Relaxed structures: HfCo4Al3

In HfCo4Al3, one Hf atom in 4 was replaced by Zr or Nb. All runs used one cell of 32 atoms, in which the atoms and the lattice relaxed.

HfCo4Al3 (P4/mmm), spin-polarized, relaxed in r2SCAN:
{"group": "P4/mmm", "cell": {"a": 4.135, "c": 5.827}, "sites": [["Al", "1b", 0, 0, 0.5], ["Al", "1c", 0.5, 0.5, 0], ["Al", "1d", 0.5, 0.5, 0.5], ["Co", "4i", 0, 0.5, 0.2629], ["Hf", "1a", 0, 0, 0]]}

Zr substituting for Hf in HfCo4Al3 (P4/mmm), 1 in 4, spin-polarized, relaxed in r2SCAN:
{"group": "I4/mmm", "cell": {"a": 8.279, "c": 11.664}, "sites": [["Al", "4d", 0, 0.5, 0.25], ["Al", "4e", 0, 0, 0.2506], ["Al", "8f", 0.25, 0.25, 0.25], ["Al", "8h", 0.2494, 0.2494, 0.5], ["Co", "16n", 0, 0.25, 0.3686], ["Co", "16n", 0, 0.2505, 0.132], ["Hf", "2b", 0, 0, 0.5], ["Hf", "4c", 0, 0.5, 0], ["Zr", "2a", 0, 0, 0]]}

Zr substituting for Hf in HfCo4Al3 (P4/mmm), 1 in 4, spin-polarized, relaxed in PBEsol:
{"group": "I4/mmm", "cell": {"a": 8.209, "c": 11.679}, "sites": [["Al", "4d", 0, 0.5, 0.25], ["Al", "4e", 0, 0, 0.2505], ["Al", "8f", 0.25, 0.25, 0.25], ["Al", "8h", 0.2495, 0.2495, 0.5], ["Co", "16n", 0, 0.25, 0.3688], ["Co", "16n", 0, 0.2504, 0.1317], ["Hf", "2b", 0, 0, 0.5], ["Hf", "4c", 0, 0.5, 0], ["Zr", "2a", 0, 0, 0]]}

Nb substituting for Hf in HfCo4Al3 (P4/mmm), 1 in 4, spin-polarized, relaxed in r2SCAN:
{"group": "I4/mmm", "cell": {"a": 8.261, "c": 11.63}, "sites": [["Al", "4d", 0, 0.5, 0.25], ["Al", "4e", 0, 0, 0.2496], ["Al", "8f", 0.25, 0.25, 0.25], ["Al", "8h", 0.2498, 0.2498, 0], ["Co", "16n", 0, 0.2466, 0.1291], ["Co", "16n", 0, 0.2501, 0.3682], ["Hf", "2b", 0, 0, 0.5], ["Hf", "4c", 0, 0.5, 0], ["Nb", "2a", 0, 0, 0]]}

Nb substituting for Hf in HfCo4Al3 (P4/mmm), 1 in 4, spin-polarized, relaxed in PBEsol:
{"group": "I4/mmm", "cell": {"a": 8.223, "c": 11.57}, "sites": [["Al", "4d", 0, 0.5, 0.25], ["Al", "4e", 0, 0, 0.2496], ["Al", "8f", 0.25, 0.25, 0.25], ["Al", "8h", 0.2497, 0.2497, 0], ["Co", "16n", 0, 0.2465, 0.129], ["Co", "16n", 0, 0.2501, 0.3683], ["Hf", "2b", 0, 0, 0.5], ["Hf", "4c", 0, 0.5, 0], ["Nb", "2a", 0, 0, 0]]}
